Relaxed structures: AlBNP

Shear strain was applied to AlBNP between [1-100] and [0001]. The strain is the decrease of the right angle between them, in hundredths of a radian. Indices refer to the conventional cell of the ordered crystal (R3m). Only the atoms relaxed in the strained cells.

AlBNP (R3m), relaxed in PBE+D3(BJ) (Quantum ESPRESSO):
{"group": "R3m", "cell": {"a": 3.152, "c": 15.845}, "sites": [["Al", "3a", 0, 0, 0.5767], ["B", "3a", 0, 0, 0.0471], ["N", "3a", 0, 0, 0.9466], ["P", "3a", 0, 0, 0.4269]]}

AlBNP (R3m), relaxed in PBE+D3 (VASP):
{"group": "R3m", "cell": {"a": 3.161, "c": 15.912}, "sites": [["Al", "3a", 0, 0, 0.5881], ["B", "3a", 0, 0, 0.1179], ["N", "3a", 0, 0, 0.2182], ["P", "3a", 0, 0, 0.738]]}

AlBNP (R3m), relaxed in vdW-DF2 (SIESTA):
{"group": "R3m", "cell": {"a": 3.239, "c": 16.224}, "sites": [["Al", "3a", 0, 0, 0.5765], ["B", "3a", 0, 0, 0.0475], ["N", "3a", 0, 0, 0.9463], ["P", "3a", 0, 0, 0.4269]]}

AlBNP (R3m), +1.5% shear strain between [1-100] and [0001], relaxed in PBE+D3(BJ) (Quantum ESPRESSO):
{"group": "Cm", "cell": {"a": 5.459, "b": 3.152, "c": 5.561, "beta": 108.24}, "sites": [["Al", "2a", 0.4138, 0, 0.5652], ["B", "2a", 0.3813, 0.5, 0.9763], ["N", "2a", 0.2828, 0.5, 0.675], ["P", "2a", 0.2599, 0, 0.116]]}

AlBNP (R3m), +1.5% shear strain between [1-100] and [0001], relaxed in PBE+D3 (VASP):
{"group": "Cm", "cell": {"a": 5.476, "b": 3.161, "c": 5.584, "beta": 108.22}, "sites": [["Al", "2a", 0.4137, 0, 0.5654], ["B", "2a", 0.3813, 0.5, 0.9762], ["N", "2a", 0.2827, 0.5, 0.6751], ["P", "2a", 0.2601, 0, 0.1159]]}

AlBNP (R3m), +1.5% shear strain between [1-100] and [0001], relaxed in r2SCAN+D3(BJ) (VASP):
{"group": "Cm", "cell": {"a": 5.455, "b": 3.15, "c": 5.557, "beta": 108.24}, "sites": [["Al", "2a", 0.414, 0, 0.5661], ["B", "2a", 0.3814, 0.5, 0.9767], ["N", "2a", 0.2823, 0.5, 0.6735], ["P", "2a", 0.2601, 0, 0.1161]]}

AlBNP (R3m), +1.5% shear strain between [1-100] and [0001], relaxed in vdW-DF2 (SIESTA):
{"group": "Cm", "cell": {"a": 5.609, "b": 3.239, "c": 5.696, "beta": 108.3}, "sites": [["Al", "2a", 0.4133, 0, 0.5648], ["B", "2a", 0.3818, 0.5, 0.9777], ["N", "2a", 0.2825, 0.5, 0.6741], ["P", "2a", 0.2602, 0, 0.1159]]}

AlBNP (R3m), +3% shear strain between [1-100] and [0001], relaxed in PBE+D3(BJ) (Quantum ESPRESSO):
{"group": "Cm", "cell": {"a": 5.46, "b": 3.152, "c": 5.535, "beta": 107.47}, "sites": [["Al", "2a", 0.4158, 0, 0.5651], ["B", "2a", 0.3803, 0.5, 0.9763], ["N", "2a", 0.284, 0.5, 0.675], ["P", "2a", 0.2577, 0, 0.116]]}

AlBNP (R3m), +3% shear strain between [1-100] and [0001], relaxed in PBE+D3 (VASP):
{"group": "Cm", "cell": {"a": 5.476, "b": 3.161, "c": 5.558, "beta": 107.45}, "sites": [["Al", "2a", 0.4155, 0, 0.5653], ["B", "2a", 0.3805, 0.5, 0.9762], ["N", "2a", 0.2838, 0.5, 0.6751], ["P", "2a", 0.2581, 0, 0.1159]]}

AlBNP (R3m), +3% shear strain between [1-100] and [0001], relaxed in r2SCAN+D3(BJ) (VASP):
{"group": "Cm", "cell": {"a": 5.456, "b": 3.15, "c": 5.532, "beta": 107.47}, "sites": [["Al", "2a", 0.4159, 0, 0.566], ["B", "2a", 0.3805, 0.5, 0.9767], ["N", "2a", 0.2834, 0.5, 0.6735], ["P", "2a", 0.258, 0, 0.1162]]}

AlBNP (R3m), +3% shear strain between [1-100] and [0001], relaxed in vdW-DF2 (SIESTA):
{"group": "Cm", "cell": {"a": 5.61, "b": 3.239, "c": 5.669, "beta": 107.53}, "sites": [["Al", "2a", 0.4149, 0, 0.5647], ["B", "2a", 0.3809, 0.5, 0.9777], ["N", "2a", 0.2836, 0.5, 0.6741], ["P", "2a", 0.2584, 0, 0.1159]]}

AlBNP (R3m), +4.5% shear strain between [1-100] and [0001], relaxed in PBE+D3(BJ) (Quantum ESPRESSO):
{"group": "Cm", "cell": {"a": 5.461, "b": 3.152, "c": 5.51, "beta": 106.69}, "sites": [["Al", "2a", 0.4178, 0, 0.565], ["B", "2a", 0.3793, 0.5, 0.9763], ["N", "2a", 0.2852, 0.5, 0.675], ["P", "2a", 0.2555, 0, 0.1162]]}

AlBNP (R3m), +4.5% shear strain between [1-100] and [0001], relaxed in PBE+D3 (VASP):
{"group": "Cm", "cell": {"a": 5.477, "b": 3.161, "c": 5.533, "beta": 106.67}, "sites": [["Al", "2a", 0.4173, 0, 0.5652], ["B", "2a", 0.3796, 0.5, 0.9762], ["N", "2a", 0.2849, 0.5, 0.6751], ["P", "2a", 0.256, 0, 0.116]]}

AlBNP (R3m), +4.5% shear strain between [1-100] and [0001], relaxed in r2SCAN+D3(BJ) (VASP):
{"group": "Cm", "cell": {"a": 5.457, "b": 3.15, "c": 5.507, "beta": 106.69}, "sites": [["Al", "2a", 0.4177, 0, 0.5659], ["B", "2a", 0.3796, 0.5, 0.9767], ["N", "2a", 0.2845, 0.5, 0.6735], ["P", "2a", 0.256, 0, 0.1163]]}

AlBNP (R3m), +4.5% shear strain between [1-100] and [0001], relaxed in vdW-DF2 (SIESTA):
{"group": "Cm", "cell": {"a": 5.611, "b": 3.239, "c": 5.643, "beta": 106.76}, "sites": [["Al", "2a", 0.4166, 0, 0.5646], ["B", "2a", 0.3799, 0.5, 0.9777], ["N", "2a", 0.2848, 0.5, 0.6741], ["P", "2a", 0.2565, 0, 0.116]]}
